Relaxed structures: Cs3AgBr2

In Cs3AgBr2, every Cs atom was replaced by Li, K or Rb. Each began in the structure of Cs3AgBr2, and the atoms and the lattice relaxed within its symmetry.

Cs3AgBr2 (I4/mmm), relaxed in PBEsol (VASP):
{"group": "I4/mmm", "cell": {"a": 5.131, "c": 21.814}, "sites": [["Ag", "2b", 0, 0, 0.5], ["Br", "4e", 0, 0, 0.1664], ["Cs", "2a", 0, 0, 0], ["Cs", "4e", 0, 0, 0.3309]]}

Cs3AgBr2 (I4/mmm), relaxed in r2SCAN (VASP):
{"group": "I4/mmm", "cell": {"a": 5.228, "c": 22.222}, "sites": [["Ag", "2b", 0, 0, 0.5], ["Br", "4e", 0, 0, 0.1664], ["Cs", "2a", 0, 0, 0], ["Cs", "4e", 0, 0, 0.3306]]}

Cs3AgBr2 (I4/mmm), relaxed in MS0 (VASP):
{"group": "I4/mmm", "cell": {"a": 5.259, "c": 22.364}, "sites": [["Ag", "2b", 0, 0, 0.5], ["Br", "4e", 0, 0, 0.1667], ["Cs", "2a", 0, 0, 0], ["Cs", "4e", 0, 0, 0.3302]]}

Li3AgBr2 (I4/mmm), unstable to distortion according to a learned potential, relaxed in PBEsol (VASP):
{"group": "I4/mmm", "cell": {"a": 3.781, "c": 16.646}, "sites": [["Ag", "2b", 0, 0, 0.5], ["Br", "4e", 0, 0, 0.1668], ["Li", "2a", 0, 0, 0], ["Li", "4e", 0, 0, 0.3281]]}

Li3AgBr2 (I4/mmm), unstable to distortion according to a learned potential, relaxed in r2SCAN (VASP):
{"group": "I4/mmm", "cell": {"a": 3.809, "c": 16.956}, "sites": [["Ag", "2b", 0, 0, 0.5], ["Br", "4e", 0, 0, 0.1676], ["Li", "2a", 0, 0, 0], ["Li", "4e", 0, 0, 0.3274]]}

Li3AgBr2 (I4/mmm), unstable to distortion according to a learned potential, relaxed in MS0 (VASP):
{"group": "I4/mmm", "cell": {"a": 3.792, "c": 17.176}, "sites": [["Ag", "2b", 0, 0, 0.5], ["Br", "4e", 0, 0, 0.1684], ["Li", "2a", 0, 0, 0], ["Li", "4e", 0, 0, 0.3278]]}

K3AgBr2 (I4/mmm), relaxed in PBEsol (VASP):
{"group": "I4/mmm", "cell": {"a": 4.696, "c": 19.994}, "sites": [["Ag", "2b", 0, 0, 0.5], ["Br", "4e", 0, 0, 0.1665], ["K", "2a", 0, 0, 0], ["K", "4e", 0, 0, 0.3297]]}

K3AgBr2 (I4/mmm), relaxed in r2SCAN (VASP):
{"group": "I4/mmm", "cell": {"a": 4.736, "c": 20.166}, "sites": [["Ag", "2b", 0, 0, 0.5], ["Br", "4e", 0, 0, 0.1667], ["K", "2a", 0, 0, 0], ["K", "4e", 0, 0, 0.3299]]}

K3AgBr2 (I4/mmm), relaxed in MS0 (VASP):
{"group": "I4/mmm", "cell": {"a": 4.772, "c": 20.318}, "sites": [["Ag", "2b", 0, 0, 0.5], ["Br", "4e", 0, 0, 0.167], ["K", "2a", 0, 0, 0], ["K", "4e", 0, 0, 0.3294]]}

Rb3AgBr2 (I4/mmm), relaxed in PBEsol (VASP):
{"group": "I4/mmm", "cell": {"a": 4.899, "c": 20.838}, "sites": [["Ag", "2b", 0, 0, 0.5], ["Br", "4e", 0, 0, 0.1665], ["Rb", "2a", 0, 0, 0], ["Rb", "4e", 0, 0, 0.3302]]}

Rb3AgBr2 (I4/mmm), relaxed in r2SCAN (VASP):
{"group": "I4/mmm", "cell": {"a": 4.96, "c": 21.098}, "sites": [["Ag", "2b", 0, 0, 0.5], ["Br", "4e", 0, 0, 0.1666], ["Rb", "2a", 0, 0, 0], ["Rb", "4e", 0, 0, 0.3302]]}

Rb3AgBr2 (I4/mmm), relaxed in MS0 (VASP):
{"group": "I4/mmm", "cell": {"a": 4.996, "c": 21.26}, "sites": [["Ag", "2b", 0, 0, 0.5], ["Br", "4e", 0, 0, 0.1669], ["Rb", "2a", 0, 0, 0], ["Rb", "4e", 0, 0, 0.3297]]}

Rb3AgBr2 (I4/mmm), held on the lattice of Cs3AgBr2, relaxed in HSE06 (VASP):
{"group": "I4/mmm", "cell": {"a": 5.287, "c": 22.474}, "sites": [["Ag", "2b", 0, 0, 0.5], ["Br", "4e", 0, 0, 0.1695], ["Rb", "2a", 0, 0, 0], ["Rb", "4e", 0, 0, 0.3266]]}

Rb3AgBr2 (I4/mmm), held on the lattice of Cs3AgBr2, relaxed in PBEsol (VASP):
{"group": "I4/mmm", "cell": {"a": 5.131, "c": 21.814}, "sites": [["Ag", "2b", 0, 0, 0.5], ["Br", "4e", 0, 0, 0.1679], ["Rb", "2a", 0, 0, 0], ["Rb", "4e", 0, 0, 0.3286]]}

Rb3AgBr2 (I4/mmm), held on the lattice of Cs3AgBr2, relaxed in r2SCAN (VASP):
{"group": "I4/mmm", "cell": {"a": 5.228, "c": 22.222}, "sites": [["Ag", "2b", 0, 0, 0.5], ["Br", "4e", 0, 0, 0.1682], ["Rb", "2a", 0, 0, 0], ["Rb", "4e", 0, 0, 0.3283]]}

Rb3AgBr2 (I4/mmm), held on the lattice of Cs3AgBr2, relaxed in MS0 (VASP):
{"group": "I4/mmm", "cell": {"a": 5.259, "c": 22.362}, "sites": [["Ag", "2b", 0, 0, 0.5], ["Br", "4e", 0, 0, 0.1687], ["Rb", "2a", 0, 0, 0], ["Rb", "4e", 0, 0, 0.3277]]}
